Computed properties of MgPb3Se4 (Pm-3m)

This crystal was derived from PbSe (Fm-3m) by replacing 25% of the Pb by Mg in an ordered pattern.

How was it computed?
Structure relaxed by PBEsol in the program VASP. Relaxed separately: the machine-learned potential PET-OMAD-S and LDA (GPAW).

Computing times, on virtual CPUs of a shared server
Method | k-points | One run
PBEsol (VASP) | 6×6×6 | not given
LDA (GPAW) | 6×6×6 | 3.3 min on 2 CPUs
PET-OMAD-S | n/a | under 1 s on 1 CPU
One run is the wall time to compute the 8-atom cell from scratch, at fixed geometry with those k-points, plus any analysis of its bands, orbitals and charges, which differs between methods.

A machine-learned potential finds that this structure, once disturbed, distorts and gains at least 29 meV per atom. The density of states is a broadened average over interpolated bands, and can be 20% or more from the value at the Fermi level itself.

Where are the atoms?
The crystal is cubic (Pm-3m). Its primitive cell in fractional coordinates:
a, b, c = 5.988, 5.988, 5.988 Å; α, β, γ = 90°, 90°, 90°
Se 0.5 0.5 0.5
Se 0.5 0 0
Se 0 0.5 0
Se 0 0 0.5
Mg 0 0 0
Pb 0 0.5 0.5
Pb 0.5 0 0.5
Pb 0.5 0.5 0

What does the calculation predict?
Formation energy (eV/atom): PBEsol gives −0.643, PET-OMAD-S gives −0.638, LDA gives −0.636
Volume per atom (Å³): PBEsol gives 26.83, PET-OMAD-S gives 26.81, LDA gives 25.96
Bulk modulus (GPa): PBEsol gives 55, PET-OMAD-S gives 51, LDA gives 60
Density of states within 0.4 eV of E_F (states/eV per atom): PBEsol gives 0.04, LDA gives 0.05
Shear modulus (GPa): PBEsol gives 31, PET-OMAD-S gives 26, LDA gives 33
Debye temperature from elasticity (K): PBEsol gives 226, PET-OMAD-S gives 205, LDA gives 231

It has no band gap in PBEsol, and the states at the Fermi level are mainly Se p and Pb s.

What is known of its stability?
At 0 K, PBEsol finds it unstable, with imaginary vibration at the zone centre (down to 71i cm⁻¹).